Relaxed structures: Zn4S2SeTe

One point defect at a time was put into Zn4S2SeTe: Te vacancy (site 1 of 2); Zn-on-Te antisite (site 1 of 2). The perfect cell has 48 atoms. Its lattice was held, and the atoms relaxed.

A neutral Te vacancy (site 1 of 2) in Zn4S2SeTe (P3m1), 48-atom cell, relaxed in r2SCAN (VASP):
{"group": "P31m", "cell": {"a": 6.902, "c": 26.182}, "sites": [["S", "1a", 0, 0, 0.347], ["S", "1a", 0, 0, 0.5874], ["S", "2b", "1/3", "2/3", 0.3429], ["S", "2b", "1/3", "2/3", 0.5879], ["S", "3c", 0, 0.3255, 0.2269], ["S", "3c", 0, 0.3344, 0.9746], ["Se", "3c", 0, 0.3331, 0.709], ["Se", "3c", 0, 0.3344, 0.4653], ["Te", "1a", 0, 0, 0.843], ["Te", "2b", "1/3", "2/3", 0.1054], ["Te", "2b", "1/3", "2/3", 0.8423], ["Zn", "1a", 0, 0, 0.258], ["Zn", "1a", 0, 0, 0.4969], ["Zn", "1a", 0, 0, 0.7409], ["Zn", "1a", 0, 0, 0.9821], ["Zn", "2b", "1/3", "2/3", 0.0065], ["Zn", "2b", "1/3", "2/3", 0.2516], ["Zn", "2b", "1/3", "2/3", 0.4978], ["Zn", "2b", "1/3", "2/3", 0.7409], ["Zn", "3c", 0, 0.2379, 0.1371], ["Zn", "3c", 0, 0.3329, 0.6137], ["Zn", "3c", 0, 0.3354, 0.3702], ["Zn", "3c", 0, 0.3354, 0.8851]]}

A neutral Te vacancy (site 1 of 2) in Zn4S2SeTe (P3m1), 48-atom cell, relaxed in PBEsol (GPAW):
{"group": "P31m", "cell": {"a": 6.849, "c": 26.006}, "sites": [["S", "1a", 0, 0, 0.3469], ["S", "1a", 0, 0, 0.5874], ["S", "2b", "1/3", "2/3", 0.3422], ["S", "2b", "1/3", "2/3", 0.5881], ["S", "3c", 0, 0.3251, 0.2262], ["S", "3c", 0, 0.3359, 0.9752], ["Se", "3c", 0, 0.3328, 0.7092], ["Se", "3c", 0, 0.3346, 0.465], ["Te", "1a", 0, 0, 0.8437], ["Te", "2b", "1/3", "2/3", 0.1061], ["Te", "2b", "1/3", "2/3", 0.8423], ["Zn", "1a", 0, 0, 0.2578], ["Zn", "1a", 0, 0, 0.4968], ["Zn", "1a", 0, 0, 0.7418], ["Zn", "1a", 0, 0, 0.982], ["Zn", "2b", "1/3", "2/3", 0.0071], ["Zn", "2b", "1/3", "2/3", 0.2508], ["Zn", "2b", "1/3", "2/3", 0.4978], ["Zn", "2b", "1/3", "2/3", 0.7412], ["Zn", "3c", 0, 0.2357, 0.1364], ["Zn", "3c", 0, 0.3327, 0.6139], ["Zn", "3c", 0, 0.3365, 0.8857], ["Zn", "3c", 0, 0.3366, 0.3697]]}

A neutral Zn-on-Te antisite (site 1 of 2) in Zn4S2SeTe (P3m1), 48-atom cell, relaxed in r2SCAN (VASP):
{"group": "P31m", "cell": {"a": 6.902, "c": 26.182}, "sites": [["S", "1a", 0, 0, 0.3489], ["S", "1a", 0, 0, 0.5873], ["S", "2b", "1/3", "2/3", 0.3476], ["S", "2b", "1/3", "2/3", 0.5878], ["S", "3c", 0, 0.3314, 0.233], ["S", "3c", 0, 0.3424, 0.9684], ["Se", "3c", 0, 0.3314, 0.707], ["Se", "3c", 0, 0.3339, 0.4673], ["Te", "1a", 0, 0, 0.8409], ["Te", "2b", "1/3", "2/3", 0.1007], ["Te", "2b", "1/3", "2/3", 0.8372], ["Zn", "1a", 0, 0, 0.084], ["Zn", "1a", 0, 0, 0.2605], ["Zn", "1a", 0, 0, 0.4987], ["Zn", "1a", 0, 0, 0.7408], ["Zn", "1a", 0, 0, 0.9962], ["Zn", "2b", "1/3", "2/3", 0.2586], ["Zn", "2b", "1/3", "2/3", 0.4993], ["Zn", "2b", "1/3", "2/3", 0.7377], ["Zn", "2b", "1/3", "2/3", 0.9939], ["Zn", "3c", 0, 0.2938, 0.1451], ["Zn", "3c", 0, 0.3326, 0.6137], ["Zn", "3c", 0, 0.3339, 0.3741], ["Zn", "3c", 0, 0.3394, 0.8804]]}

A neutral Zn-on-Te antisite (site 1 of 2) in Zn4S2SeTe (P3m1), 48-atom cell, relaxed in PBEsol (GPAW):
{"group": "P31m", "cell": {"a": 6.849, "c": 26.006}, "sites": [["S", "1a", 0, 0, 0.3491], ["S", "1a", 0, 0, 0.5876], ["S", "2b", "1/3", "2/3", 0.3474], ["S", "2b", "1/3", "2/3", 0.5883], ["S", "3c", 0, 0.3313, 0.2328], ["S", "3c", 0, 0.3416, 0.9687], ["Se", "3c", 0, 0.3312, 0.7073], ["Se", "3c", 0, 0.334, 0.4672], ["Te", "1a", 0, 0, 0.8411], ["Te", "2b", "1/3", "2/3", 0.1007], ["Te", "2b", "1/3", "2/3", 0.8373], ["Zn", "1a", 0, 0, 0.0822], ["Zn", "1a", 0, 0, 0.2604], ["Zn", "1a", 0, 0, 0.4988], ["Zn", "1a", 0, 0, 0.7412], ["Zn", "1a", 0, 0, 0.994], ["Zn", "2b", "1/3", "2/3", 0.2582], ["Zn", "2b", "1/3", "2/3", 0.4995], ["Zn", "2b", "1/3", "2/3", 0.738], ["Zn", "2b", "1/3", "2/3", 0.9949], ["Zn", "3c", 0, 0.2877, 0.1447], ["Zn", "3c", 0, 0.3323, 0.6139], ["Zn", "3c", 0, 0.3345, 0.3738], ["Zn", "3c", 0, 0.3394, 0.8806]]}
